Crystal record: RhCo3Ni2 (Cm)

The starting structure is that of Co (Fd-3m), with 1/3 of the Co replaced by Ni and 1/6 of the Co replaced by Rh in one ordered arrangement.

PBEsol: plane-wave DFT (VASP), gave the structure
PET-OMat-S: machine-learned potential, relaxed for itself

Computing times, on virtual CPUs of a shared server
Method | k-points | One run
PBEsol (VASP) | 10×10×11 | 3 min on 16 CPUs
PET-OMat-S | n/a | under 1 s on 1 CPU
One run is the wall time to compute the 6-atom cell from scratch, at fixed geometry with those k-points, plus any analysis of its bands, orbitals and charges, which differs between methods.

A machine-learned potential finds that this structure, once disturbed, distorts and gains at least 125 meV per atom. The density of states is a broadened average over interpolated bands, and can be 20% or more from the value at the Fermi level itself. The spins were started parallel, and another order may lie lower.

The crystal is monoclinic (Cm). Its primitive cell in POSCAR format:
RhCo3Ni2
1.0
4.0095 -2.306 0.0539
4.0095 2.306 0.0539
-2.6264 0 3.6306
Co Ni Rh
3 2 1
Direct
0.5806 0.5806 0.6164
0.6213 0.1252 0.7549
0.1252 0.6213 0.7549
0.6762 0.6762 0.21
0.0226 0.0226 0.3553
0.224 0.224 0.0584

At 0 K, PET-OMat-S finds it unstable, with imaginary vibration at the zone centre (down to 87i cm⁻¹). In PBEsol it is unstable against its elements.

Formation energy (eV/atom): PBEsol gives 0.161, PET-OMat-S gives 0.133
Spin moment per atom (μB): PBEsol gives 1.19
Volume per atom (Å³): PBEsol gives 11.30, PET-OMat-S gives 11.76
Density of states at E_F (states/eV per atom): PBEsol gives 1.09

It has no band gap in PBEsol, and the states at the Fermi level are mainly Co d and Ni d.